Relaxed structures: HfZr2Mg3

Biaxial strain was applied to HfZr2Mg3 in the (110) plane. Positive strain is tensile. Indices refer to the conventional cell of the ordered crystal (I4/mmm). On the cubic axes of the simpler crystal in which Zr and Hf aren't told apart, (110) is of the type {100}. The atoms and the rest of the lattice relaxed, so that the only stress is the imposed one.

HfZr2Mg3 (I4/mmm), -1% biaxial strain in the (110) plane, relaxed in r2SCAN (VASP):
{"group": "Fmmm", "cell": {"a": 6.928, "b": 7.106, "c": 20.855}, "sites": [["Hf", "8i", 0, 0, 0.3338], ["Mg", "8f", 0.25, 0.25, 0.25], ["Mg", "16j", 0.25, 0.25, 0.084], ["Zr", "4a", 0, 0, 0], ["Zr", "4b", 0, 0, 0.5], ["Zr", "8i", 0, 0, 0.1679]]}

HfZr2Mg3 (I4/mmm), -1% biaxial strain in the (110) plane, relaxed in PBEsol (VASP):
{"group": "Fmmm", "cell": {"a": 6.894, "b": 7.083, "c": 20.567}, "sites": [["Hf", "8i", 0, 0, 0.1662], ["Mg", "8f", 0.25, 0.25, 0.25], ["Mg", "16j", 0.25, 0.25, 0.0839], ["Zr", "4a", 0, 0, 0], ["Zr", "4b", 0, 0, 0.5], ["Zr", "8i", 0, 0, 0.3322]]}

HfZr2Mg3 (I4/mmm), -2% biaxial strain in the (110) plane, relaxed in r2SCAN (VASP):
{"group": "Fmmm", "cell": {"a": 6.858, "b": 7.223, "c": 20.644}, "sites": [["Hf", "8i", 0, 0, 0.1661], ["Mg", "8f", 0.25, 0.25, 0.25], ["Mg", "16j", 0.25, 0.25, 0.084], ["Zr", "4a", 0, 0, 0], ["Zr", "4b", 0, 0, 0.5], ["Zr", "8i", 0, 0, 0.3321]]}

HfZr2Mg3 (I4/mmm), -2% biaxial strain in the (110) plane, relaxed in PBEsol (VASP):
{"group": "Fmmm", "cell": {"a": 6.824, "b": 7.212, "c": 20.359}, "sites": [["Hf", "8i", 0, 0, 0.1662], ["Mg", "8f", 0.25, 0.25, 0.25], ["Mg", "16j", 0.25, 0.25, 0.0838], ["Zr", "4a", 0, 0, 0], ["Zr", "4b", 0, 0, 0.5], ["Zr", "8i", 0, 0, 0.3322]]}

HfZr2Mg3 (I4/mmm), -3% biaxial strain in the (110) plane, relaxed in r2SCAN (VASP):
{"group": "Fmmm", "cell": {"a": 6.788, "b": 7.352, "c": 20.434}, "sites": [["Hf", "8i", 0, 0, 0.1661], ["Mg", "8f", 0.25, 0.25, 0.25], ["Mg", "16j", 0.25, 0.25, 0.084], ["Zr", "4a", 0, 0, 0], ["Zr", "4b", 0, 0, 0.5], ["Zr", "8i", 0, 0, 0.3321]]}

HfZr2Mg3 (I4/mmm), -3% biaxial strain in the (110) plane, relaxed in PBEsol (VASP):
{"group": "Fmmm", "cell": {"a": 6.755, "b": 7.359, "c": 20.151}, "sites": [["Hf", "8i", 0, 0, 0.1662], ["Mg", "8f", 0.25, 0.25, 0.25], ["Mg", "16j", 0.25, 0.25, 0.0838], ["Zr", "4a", 0, 0, 0], ["Zr", "4b", 0, 0, 0.5], ["Zr", "8i", 0, 0, 0.3322]]}

HfZr2Mg3 (I4/mmm), -3% biaxial strain in the (110) plane, other dimensions held, relaxed in r2SCAN (VASP):
{"group": "Fmmm", "cell": {"a": 6.788, "b": 6.998, "c": 20.434}, "sites": [["Hf", "8i", 0, 0, 0.1661], ["Mg", "8f", 0.25, 0.25, 0.25], ["Mg", "16j", 0.25, 0.25, 0.0839], ["Zr", "4a", 0, 0, 0], ["Zr", "4b", 0, 0, 0.5], ["Zr", "8i", 0, 0, 0.3321]]}

HfZr2Mg3 (I4/mmm), -3% biaxial strain in the (110) plane, other dimensions held, relaxed in PBEsol (VASP):
{"group": "Fmmm", "cell": {"a": 6.755, "b": 6.964, "c": 20.151}, "sites": [["Hf", "8i", 0, 0, 0.1662], ["Mg", "8f", 0.25, 0.25, 0.25], ["Mg", "16j", 0.25, 0.25, 0.0838], ["Zr", "4a", 0, 0, 0], ["Zr", "4b", 0, 0, 0.5], ["Zr", "8i", 0, 0, 0.3323]]}
